Crystal record: SrMnInP (P4/nmm)

SrMnInP was built from SrMnZnP (P4/nmm) by replacing Zn by In.

r2SCAN: meta-GGA DFT (our DFT code), gave the structure
HSE06: hybrid DFT (our DFT code), relaxed for itself
PBEsol: plane-wave DFT (our DFT code), relaxed for itself
PET-OMat-S: machine-learned potential, relaxed for itself

Computing times, on virtual CPUs of a shared AMD EPYC server
Method | k-points | One run
r2SCAN (our DFT code) | 11×11×4 | 2.7 min on 1 CPU
r2SCAN (VASP) | 11×11×4 | not given
PBEsol (our DFT code) | 11×11×4 | 84 s on 1 CPU
r2SCAN+rVV10 (our DFT code) | 11×11×4 | 74 s on 4 CPUs
HSE06 (our DFT code) | 9×9×3 | 96 s on 12 CPUs
PET-OMat-S | n/a | under 1 s on 1 CPU
PBEsol+DMFT (w2dynamics) | 8×8×4 | not given
One run is the wall time to compute the 8-atom cell from scratch, at fixed geometry with those k-points, plus any analysis of its bands, orbitals and charges, which differs between methods. DMFT's k-points and times are for primitive cells, which can have fewer atoms, and one run covers its bands and all the iterations of its loop.

A machine-learned potential finds that this structure, once disturbed, distorts and gains at least 103 meV per atom. r2SCAN tends to overstate a metal's moments. The formation energy's elemental references include antiferromagnetic fcc Mn and orthorhombic P. HSE06 tends to make a metal's bands too wide and its moments too large, so a GGA is often nearer to measurement. The density of states is a broadened average over interpolated bands, and can be 20% or more from the value at the Fermi level itself. The spins were started parallel, and another order may lie lower.

Tetragonal, P4/nmm (No. 129, origin choice 1), with a = 4.124 Å, c = 11.790 Å
P 2c (0, 1/2, 0.1207)
Mn 2a (0, 0, 0)
In 2b (0, 0, 1/2)
Sr 2c (1/2, 0, 0.2380)

At 0 K, PBEsol finds it unstable, with imaginary vibration at the zone centre (down to 43i cm⁻¹).

Formation energy (eV/atom): r2SCAN gives −0.657, HSE06 gives −0.617, PBEsol gives −0.565, PET-OMat-S gives −0.548
Spin moment per atom (μB): r2SCAN gives 1.10, HSE06 gives 1.18, PBEsol gives 0.24
Volume per atom (Å³): r2SCAN gives 25.06, HSE06 gives 25.76, PBEsol gives 22.03, PET-OMat-S gives 23.25
Density of states at E_F (states/eV per atom): r2SCAN gives 0.56, HSE06 gives 0.34, PBEsol gives 0.75
Highest phonon at Γ (cm⁻¹): PBEsol gives 383, PET-OMat-S gives 346

It has no band gap in r2SCAN, and the states at the Fermi level are mainly Mn d and In p. It has none in HSE06 either. Dynamical mean-field theory (PBEsol+DMFT in w2dynamics; U = 6 eV and J = 0.76 eV on Mn d; a static U of 2 eV on P p) describes the paramagnet at 600 K. Such results depend on U and J, and some true Mott insulators stay metals. The paramagnet is a bad metal, in which d electrons of Mn scatter too strongly to form quasiparticles, so it has no mass enhancement. It has unscreened d moments of up to 3.7 μB.